Relaxed structures: Y4N2Te3

Films of Y4N2Te3 with (010) faces were cut to different thicknesses. Each has the bulk's composition, and bare surfaces. Indices refer to the conventional cell of the ordered crystal (C2/m). The in-plane lattice was held at the bulk's, and all atoms relaxed.

Y4N2Te3 (C2/m), relaxed in PBEsol (Quantum ESPRESSO):
{"group": "C2/m", "cell": {"a": 13.72, "b": 4.045, "c": 10.15, "beta": 127.02}, "sites": [["N", "4i", 0.2052, 0.5, 0.3633], ["Te", "2a", 0, 0, 0], ["Te", "4i", 0.1018, 0.5, 0.7542], ["Y", "4i", 0.1274, 0, 0.3805], ["Y", "4i", 0.2056, 0.5, 0.1533]]}

The (010) surface of Y4N2Te3 (C2/m), 4.0 Å film, relaxed in r2SCAN (VASP):
18
Lattice="10.9963 -0.0034 0 -1.7169 10.5168 0 0 0 15.0216" pbc="T T F"
Te 4.64 5.257 5.506
Te 0.614 2.668 5.904
Te 8.666 7.846 5.904
Y 6.289 2.561 7.086
Y 2.99 7.952 7.086
N 7.973 1.208 7.306
N 1.307 9.305 7.306
Y 2.418 4.547 7.372
Y 6.861 5.967 7.372
Y 2.222 0.71 7.65
Y 7.058 9.803 7.65
N 7.663 4.045 7.716
N 1.616 6.468 7.716
Y 9.347 2.692 7.936
Y -0.068 7.821 7.936
Te 4.026 2.589 9.118
Te 5.253 7.925 9.118
Te 0 0 9.515

The (010) surface of Y4N2Te3 (C2/m), 4.0 Å film, relaxed in PBEsol (Quantum ESPRESSO):
18
Lattice="11.1613 0.0053 0 -1.7345 9.9295 0 0 0 15.0216" pbc="T T F"
Te 0.657 3.007 5.878
Te 8.77 6.928 5.878
Te 4.713 4.967 5.956
N 8.194 1.211 6.942
N 1.233 8.724 6.942
Y 2.213 0.715 7.202
Y 6.376 2.351 7.231
Y 3.051 7.583 7.231
Y 7.214 9.22 7.202
Y 9.499 2.621 7.79
Y 2.501 4.253 7.82
Y 6.926 5.682 7.82
Y -0.072 7.314 7.79
N 7.68 3.762 8.08
N 1.746 6.173 8.08
Te 0 0 9.066
Te 4.056 1.96 9.144
Te 5.371 7.974 9.144

The (010) surface of Y4N2Te3 (C2/m), 6.1 Å film, relaxed in r2SCAN (VASP):
27
Lattice="10.9963 -0.0034 0 -1.7169 10.5168 0 0 0 17.0431" pbc="T T F"
Te 4.64 5.257 6.203
Te 0.813 3.171 6.264
Te 8.466 7.343 6.264
Y 2.298 0.437 6.602
Y 6.981 10.076 6.602
N 8.261 1.574 6.781
Y 6.639 2.967 6.757
Y 2.64 7.546 6.757
N 1.018 8.939 6.781
Te 0 0 8.522
Te 4.358 1.675 8.522
Y 9.397 2.613 8.522
N 7.426 3.933 8.522
Y 2.476 4.4 8.522
Y 6.804 6.113 8.522
N 1.853 6.58 8.522
Y -0.117 7.9 8.522
Te 4.922 8.839 8.522
N 8.261 1.574 10.262
Y 6.639 2.967 10.286
Y 2.64 7.546 10.286
N 1.018 8.939 10.262
Y 2.298 0.437 10.441
Y 6.981 10.076 10.441
Te 0.813 3.171 10.779
Te 4.64 5.257 10.84
Te 8.466 7.343 10.779

The (010) surface of Y4N2Te3 (C2/m), 6.1 Å film, relaxed in PBEsol (Quantum ESPRESSO):
27
Lattice="11.1613 0.0053 0 -1.7345 9.9295 0 0 0 17.0431" pbc="T T F"
Te 4.713 4.967 6.2
Te 0.785 3.167 6.302
Te 8.642 6.768 6.302
Y 2.264 0.496 6.614
Y 7.163 9.439 6.614
N 8.46 1.513 6.765
Y 6.728 2.739 6.755
Y 2.698 7.196 6.755
N 0.967 8.422 6.765
Te 0 0 8.522
Te 4.414 1.517 8.522
Y 9.499 2.558 8.522
N 7.454 3.673 8.522
Y 2.578 4.14 8.522
Y 6.849 5.795 8.522
N 1.973 6.262 8.522
Y -0.072 7.377 8.522
Te 5.012 8.418 8.522
N 8.46 1.513 10.278
Y 6.728 2.739 10.289
Y 2.698 7.196 10.289
N 0.967 8.422 10.278
Y 2.264 0.496 10.43
Y 7.163 9.439 10.43
Te 0.785 3.167 10.742
Te 8.642 6.768 10.742
Te 4.713 4.967 10.843

The (010) surface of Y4N2Te3 (C2/m), 8.1 Å film, relaxed in r2SCAN (VASP):
36
Lattice="10.9963 -0.0034 0 -1.7169 10.5168 0 0 0 19.0647" pbc="T T F"
Te 4.64 5.257 6.058
Te 0.542 3.219 6.263
Te 8.737 7.294 6.263
Y 2.138 0.524 6.674
Y 7.141 9.989 6.674
N 8.125 1.416 6.838
Y 6.382 2.667 6.848
Y 2.897 7.847 6.848
N 1.155 9.098 6.838
Y 2.405 4.622 8.193
Y 6.874 5.892 8.193
Y 9.183 2.52 8.456
N 7.26 3.738 8.485
N 2.019 6.775 8.485
Y 0.096 7.994 8.456
Te 4.067 1.721 8.554
Te 5.213 8.793 8.554
Te 0 0 8.717
Te 4.64 5.257 10.347
Te 0.573 3.536 10.511
Te 8.706 6.978 10.511
N 8.375 1.515 10.58
Y 6.453 2.734 10.609
Y 2.826 7.78 10.609
N 0.904 8.998 10.58
Y 2.235 0.635 10.872
Y 7.045 9.879 10.872
Y 9.254 2.586 12.217
N 7.511 3.838 12.227
N 1.768 6.676 12.227
Y 0.026 7.927 12.217
Y 2.501 4.733 12.391
Y 6.778 5.781 12.391
Te 4.098 2.037 12.802
Te 5.182 8.476 12.802
Te 0 0 13.007

The (010) surface of Y4N2Te3 (C2/m), 8.1 Å film, relaxed in PBEsol (Quantum ESPRESSO):
36
Lattice="11.1613 0.0053 0 -1.7345 9.9295 0 0 0 19.0647" pbc="T T F"
Te 4.713 4.967 6.12
Te 0.563 3.225 6.346
Te 8.864 6.71 6.346
Y 2.13 0.545 6.659
Y 7.297 9.39 6.659
N 8.33 1.4 6.789
N 1.097 8.535 6.789
Y 6.474 2.438 6.889
Y 2.953 7.497 6.889
Y 2.545 4.329 8.262
Y 6.882 5.605 8.262
Y 9.306 2.487 8.449
Y 0.12 7.448 8.449
Te 4.137 1.513 8.568
N 7.277 3.482 8.553
N 2.15 6.453 8.553
Te 5.29 8.422 8.568
Te 0 0 8.656
Te 4.713 4.967 10.409
N 8.598 1.491 10.512
Te 0.577 3.454 10.496
Te 8.85 6.48 10.496
N 0.829 8.444 10.512
Y 6.568 2.486 10.615
Y 2.859 7.449 10.615
Y 2.169 0.638 10.803
Y 7.258 9.297 10.803
Y 9.401 2.535 12.175
Y 0.026 7.4 12.175
N 7.545 3.573 12.275
N 1.882 6.362 12.275
Y 2.583 4.422 12.406
Y 6.843 5.513 12.406
Te 4.151 1.742 12.718
Te 5.276 8.193 12.718
Te 0 0 12.945
